Relaxed structures: MnNBr

Hydrostatic pressure was applied to MnNBr. The atoms and the lattice relaxed at each pressure.

MnNBr (P-6m2), spin-polarized, not the ground state, unstable to distortion according to a learned potential, relaxed in rVV10 (VASP):
{"group": "P-6m2", "cell": {"a": 3.541, "c": 10.444}, "sites": [["Br", "2h", "1/3", "2/3", 0.3339], ["Mn", "1b", 0, 0, 0.5], ["Mn", "1c", "1/3", "2/3", 0], ["N", "2g", 0, 0, 0.0622]]}

MnNBr (P-6m2), spin-polarized, not the ground state, unstable to distortion according to a learned potential, relaxed in LDA (our DFT code):
{"group": "P-6m2", "cell": {"a": 3.345, "c": 10.297}, "sites": [["Br", "2h", "1/3", "2/3", 0.3345], ["Mn", "1b", 0, 0, 0.5], ["Mn", "1c", "1/3", "2/3", 0], ["N", "2g", 0, 0, 0.063]]}

MnNBr (P-6m2), spin-polarized, not the ground state, unstable to distortion according to a learned potential, relaxed in r2SCAN+rVV10 (our DFT code):
{"group": "P-6m2", "cell": {"a": 3.518, "c": 10.433}, "sites": [["Br", "2h", "1/3", "2/3", 0.3363], ["Mn", "1b", 0, 0, 0.5], ["Mn", "1c", "1/3", "2/3", 0], ["N", "2g", 0, 0, 0.0621]]}

MnNBr (P-6m2), at 1 GPa, spin-polarized, not the ground state, relaxed in rVV10 (VASP):
{"group": "P-6m2", "cell": {"a": 3.522, "c": 10.262}, "sites": [["Br", "2h", "1/3", "2/3", 0.3312], ["Mn", "1b", 0, 0, 0.5], ["Mn", "1c", "1/3", "2/3", 0], ["N", "2g", 0, 0, 0.0634]]}

MnNBr (P-6m2), at 2 GPa, spin-polarized, not the ground state, relaxed in rVV10 (VASP):
{"group": "P-6m2", "cell": {"a": 3.505, "c": 10.128}, "sites": [["Br", "2h", "1/3", "2/3", 0.3293], ["Mn", "1b", 0, 0, 0.5], ["Mn", "1c", "1/3", "2/3", 0], ["N", "2g", 0, 0, 0.0643]]}

MnNBr (P-6m2), at 3 GPa, spin-polarized, not the ground state, relaxed in rVV10 (VASP):
{"group": "P-6m2", "cell": {"a": 3.489, "c": 10.019}, "sites": [["Br", "2h", "1/3", "2/3", 0.3277], ["Mn", "1b", 0, 0, 0.5], ["Mn", "1c", "1/3", "2/3", 0], ["N", "2g", 0, 0, 0.0651]]}

MnNBr (P-6m2), at 4 GPa, spin-polarized, not the ground state, relaxed in rVV10 (VASP):
{"group": "P-6m2", "cell": {"a": 3.475, "c": 9.928}, "sites": [["Br", "2h", "1/3", "2/3", 0.3264], ["Mn", "1b", 0, 0, 0.5], ["Mn", "1c", "1/3", "2/3", 0], ["N", "2g", 0, 0, 0.0657]]}

MnNBr (P-6m2), at 4 GPa, spin-polarized, not the ground state, relaxed in r2SCAN+rVV10 (our DFT code):
{"group": "P-6m2", "cell": {"a": 3.459, "c": 9.861}, "sites": [["Br", "2h", "1/3", "2/3", 0.328], ["Mn", "1b", 0, 0, 0.5], ["Mn", "1c", "1/3", "2/3", 0], ["N", "2g", 0, 0, 0.0658]]}
